Orthorhombic Ba5Ti4VO15 from first principles

The starting structure is that of Ba5Ti4MoO15 (Cmmm), with Mo replaced by V.

VASP relaxed the atoms and the lattice in PBE+U, with PBE PAW potentials (O, Ti_pv, V_pv, Ba_sv_GW), a 520 eV cutoff, Gaussian smearing of 0.05 eV, U = 3.25 eV on V d and 6×4×4 k-points along the computed cell's own vectors. r2SCAN was run once at that geometry, with no U, from the same starting spins. The spins are collinear and spin–orbit coupling is left out, so no moment has an orbital part. An atom's moment is the part within a sphere round it, so the atoms' moments needn't add up to the cell's. In a test, such moments on V to Ni lay typically 0.2 to 0.4 μB from measured ordered moments.

Computing times, on virtual CPUs of a shared server
Method | k-points | Work | Runs | Total CPU time
PBE+U (VASP) | 6×4×4 | 1 cell of 25 atoms, relaxed | 3 | 4.8 h
r2SCAN (VASP) | 6×4×4 | 1 cell of 25 atoms, fixed geometry | 1 | 2.4 h
A total includes any relaxation, mostly from another method's geometry, and further runs for band edges, spin states, other properties or references, whose cells and meshes can differ.

A machine-learned potential finds that the relaxed structure, once disturbed, distorts and gains about 13 meV per atom or more. In a metal, r2SCAN tends to overstate moments. The PBE+U formation energy is against the pure elements, each relaxed by the same method but with no U on V. It includes the fitted corrections of Wang et al. (2021) that the Materials Project uses: −0.687 eV for each O and −1.700 eV for each V. In a test on known compounds, such values lay typically 0.05 eV per atom from measured enthalpies, and over 0.18 in one case of ten. It doesn't show whether the crystal is stable against other compounds.

The crystal is orthorhombic (Cmmm). Its 25-atom cell in JSON:
{"lattice_angstrom": [[0.0, 0.0, -4.0198], [-5.6775, 0.0, 0.0], [-2.8388, 14.1911, 0.0]], "species": ["O", "O", "O", "O", "O", "O", "O", "O", "O", "O", "O", "O", "O", "O", "O", "Ti", "Ti", "Ti", "Ti", "V", "Ba", "Ba", "Ba", "Ba", "Ba"], "fractional": [[0.0, 0.6003, 0.2993], [0.0, 0.1993, 0.099], [0.0, 0.8007, 0.901], [0.0, 0.3997, 0.7007], [0.0, 0.0, 0.5], [0.0, 0.5, 0.5], [0.0, 0.1004, 0.2993], [0.0, 0.7017, 0.099], [0.0, 0.2983, 0.901], [0.0, 0.8996, 0.7007], [0.5, 0.8001, 0.3997], [0.5, 0.4, 0.1999], [0.5, 0.0, 0.0], [0.5, 0.6, 0.8001], [0.5, 0.1999, 0.6003], [0.0, 0.5998, 0.8005], [0.0, 0.1999, 0.6003], [0.0, 0.8001, 0.3997], [0.0, 0.4002, 0.1995], [0.0, 0.0, 0.0], [0.5, 0.3001, 0.3997], [0.5, 0.9006, 0.1989], [0.5, 0.5, 0.0], [0.5, 0.0994, 0.8011], [0.5, 0.6999, 0.6003]]}

Spin moments in μB, in the same order of atoms:
PBE+U: 0.00 −0.02 −0.02 0.00 0.00 0.00 0.00 −0.02 −0.02 0.00 0.00 0.00 −0.11 0.00 0.00 0.03 0.00 0.00 0.03 1.10 0.00 0.00 0.00 0.00 0.00
r2SCAN: 0.00 −0.02 −0.02 0.00 0.00 0.00 0.00 −0.02 −0.02 0.00 0.00 0.00 −0.07 0.00 0.00 0.04 0.00 0.00 0.04 1.00 0.00 0.00 0.00 0.00 0.00

Property | Method and value
Net spin moment of the 25-atom cell | PBE+U gives 1.00 μB, r2SCAN gives 1.00 μB
Formation energy | PBE+U gives −3.382 eV/atom
Volume | PBE+U gives 12.95 Å³ per atom

In PBE+U the state given has parallel spins, and no gap or one of under 0.1 eV. Its spins started with sizes of 0.6 μB on Ti and 3 μB on V. The crystal was relaxed from a start with parallel spins. No other order was tried, so the true one is left open. The relaxation kept the symmetry of the atoms and their starting spins. Any distortions of under 0.02 Å were then averaged out.